Orthorhombic La2Pd3 from first principles

La2Pd3 was built from Sr2Pd3 (Immm) by replacing Sr by La.

Our DFT code relaxed the cell in PBEsol, with our DFT code's soft PAW datasets, plane waves to 420 eV, Gaussian smearing of 0.1 eV. A copy was also relaxed with the hybrid HSE06 (our DFT code), the machine-learned potential MACE-MPA-0 and r2SCAN (our DFT code).

Computing times, on virtual CPUs of a shared AMD EPYC server
Method | k-points | One run
PBEsol (our DFT code) | 10×10×10 | 45 s on 1 CPU
r2SCAN (our DFT code) | 10×10×10 | 47 s on 1 CPU
HSE06 (our DFT code) | 8×8×8 | 44 s on 8 CPUs
HISS (our DFT code) | 8×8×8 | 42 s on 8 CPUs
MACE-MPA-0 | n/a | under 1 s on 1 CPU
One run is the wall time to compute the 5-atom cell from scratch, at fixed geometry with those k-points, plus any analysis of its bands, orbitals and charges, which differs between methods.

HSE06 tends to make a metal's bands too wide and its moments too large, so a GGA is often nearer to measurement. The density of states is a broadened average over interpolated bands, and can be 20% or more from the value at the Fermi level itself.

The crystal is orthorhombic (Immm). Its primitive cell in extended XYZ format, in Å:
5
Lattice="-2.3946 2.7351 4.1449 2.3946 -2.7351 4.1449 2.3946 2.7351 -4.1449" pbc="T T T"
La 0 0 2.548
La 0 0 5.742
Pd 2.395 0 0
Pd 0 1.383 0
Pd 0 4.087 0

Property | PBEsol | HSE06 | MACE-MPA-0 | r2SCAN
Formation energy (eV/atom) | −0.756 | −0.936 | −0.799 | −0.817
Volume per atom (Å³) | 21.72 | 22.64 | 23.23 | 22.54
Bulk modulus (GPa) | 97 | n/a | 62 | 90
Density of states at E_F (states/eV per atom) | 0.72 | 0.55 | n/a | 0.67
Shear modulus (GPa) | 17 | n/a | 9 | 14
Debye temperature from elasticity (K) | 164 | n/a | 123 | 149
Highest phonon at Γ (cm⁻¹) | 199 | n/a | 165 | 188

It has no band gap in PBEsol. It has none in HSE06 or HISS either. PBEsol in the program GPAW has no result, as it didn't converge within the allowed steps.

At 0 K, PBEsol finds no imaginary vibration at the zone centre, though MACE-MPA-0 finds a vibration that is very soft or unstable.